Relaxed structures: Pb2BiTaO6

Hydrostatic pressure was applied to Pb2BiTaO6. The atoms and the lattice relaxed at each pressure.

Pb2BiTaO6 (P4/mmm), unstable to distortion according to a learned potential, relaxed in PBE (VASP):
{"group": "P4/mmm", "cell": {"a": 4.274, "c": 8.579}, "sites": [["Bi", "1c", 0.5, 0.5, 0], ["O", "2e", 0, 0.5, 0.5], ["O", "2f", 0, 0.5, 0], ["O", "2h", 0.5, 0.5, 0.2742], ["Pb", "2g", 0, 0, 0.2421], ["Ta", "1d", 0.5, 0.5, 0.5]]}

Pb2BiTaO6 (P4/mmm), at 3 GPa, relaxed in PBE (VASP):
{"group": "P4/mmm", "cell": {"a": 4.238, "c": 8.506}, "sites": [["Bi", "1c", 0.5, 0.5, 0], ["O", "2e", 0, 0.5, 0.5], ["O", "2f", 0, 0.5, 0], ["O", "2h", 0.5, 0.5, 0.2726], ["Pb", "2g", 0, 0, 0.2442], ["Ta", "1d", 0.5, 0.5, 0.5]]}

Pb2BiTaO6 (P4/mmm), at 6 GPa, relaxed in PBE (VASP):
{"group": "P4/mmm", "cell": {"a": 4.206, "c": 8.443}, "sites": [["Bi", "1c", 0.5, 0.5, 0], ["O", "2e", 0, 0.5, 0.5], ["O", "2f", 0, 0.5, 0], ["O", "2h", 0.5, 0.5, 0.2714], ["Pb", "2g", 0, 0, 0.2456], ["Ta", "1d", 0.5, 0.5, 0.5]]}

Pb2BiTaO6 (P4/mmm), at 12 GPa, relaxed in PBE (VASP):
{"group": "P4/mmm", "cell": {"a": 4.152, "c": 8.338}, "sites": [["Bi", "1c", 0.5, 0.5, 0], ["O", "2e", 0, 0.5, 0.5], ["O", "2f", 0, 0.5, 0], ["O", "2h", 0.5, 0.5, 0.2695], ["Pb", "2g", 0, 0, 0.2471], ["Ta", "1d", 0.5, 0.5, 0.5]]}
